Crystal record: Hf10PdPt (C2/m)

Hf10PdPt was built from Ti5Pd (Cmmm) by replacing 50% of the Pd by Pt in an ordered pattern, then replacing Ti by Hf.

The geometry is from r2SCAN (our DFT code, 500 eV cutoff) under symmetry constraints. Values from the hybrid HSE06 (our DFT code), PBEsol (our DFT code) and the machine-learned potential PET-OMAD-S follow a separate relaxation.

Computing times, on virtual CPUs of a shared AMD EPYC server
Method | k-points | One run
r2SCAN (our DFT code) | 6×6×5 | 2 min on 2 CPUs
PBEsol (our DFT code) | 6×6×5 | 2.5 min on 1 CPU
r2SCAN+SOC (our DFT code) | 6×6×5 | 2 min on 8 CPUs
TM (VASP) | 6×6×5 | not given
HSE06 (our DFT code) | 6×6×5 | 2.2 min on 16 CPUs
PET-OMAD-S | n/a | under 1 s on 1 CPU
One run is the wall time to compute the 12-atom cell from scratch, at fixed geometry with those k-points, plus any analysis of its bands, orbitals and charges, which differs between methods.

HSE06 tends to make a metal's bands too wide and its moments too large, so a GGA is often nearer to measurement. The density of states is a broadened average over interpolated bands, and can be 20% or more from the value at the Fermi level itself.

{"space_group": "C2/m (No. 12)", "abc_angstrom": [9.76, 6.725, 7.95], "angles": [90, 107.86, 90], "sites": [["Hf", "4e", 0.25, 0.25, 0], ["Hf", "8j", 0.074, 0.2484, 0.2957], ["Hf", "4i", 0.1598, 0, 0.6384], ["Hf", "4i", 0.341, 0, 0.3628], ["Pt", "2a", 0, 0, 0], ["Pd", "2b", 0, 0.5, 0]]}

Property | Method and value
Formation energy (eV/atom) | r2SCAN gives −0.233, HSE06 gives −0.229, PBEsol gives −0.239, PET-OMAD-S gives −0.270
Volume per atom (Å³) | r2SCAN gives 20.69, HSE06 gives 21.10, PBEsol gives 19.98, PET-OMAD-S gives 20.21
Bulk modulus (GPa) | r2SCAN gives 117, PBEsol gives 124, PET-OMAD-S gives 109
Density of states within 0.4 eV of E_F (states/eV per atom) | r2SCAN gives 1.06, HSE06 gives 0.84, PBEsol gives 1.07
Shear modulus (GPa) | r2SCAN gives 47, PET-OMAD-S gives 40
Debye temperature from elasticity (K) | r2SCAN gives 223, PET-OMAD-S gives 206
Highest phonon at Γ (cm⁻¹) | PBEsol gives 164, PET-OMAD-S gives 149

It has no band gap in r2SCAN, and the states at the Fermi level are mainly Hf d. It has none in HSE06 either.

At 0 K, PBEsol finds a vibration that is very soft or unstable.